Relaxed structures: ScCu2AlO4

In ScCu2AlO4, every Al atom was replaced by Ga or In. Each began in the structure of ScCu2AlO4, and the atoms and the lattice relaxed within its symmetry.

ScCu2GaO4 (C2/m), held on the lattice of ScCu2AlO4, relaxed in PBEsol (VASP):
{"group": "C2/m", "cell": {"a": 11.413, "b": 3.025, "c": 5.294, "beta": 98.73}, "sites": [["Cu", "4i", 0.2497, 0.5, 0.733], ["Ga", "2c", 0, 0, 0.5], ["O", "4i", 0.0895, 0.5, 0.6818], ["O", "4i", 0.0902, 0, 0.2101], ["Sc", "2b", 0, 0.5, 0]]}
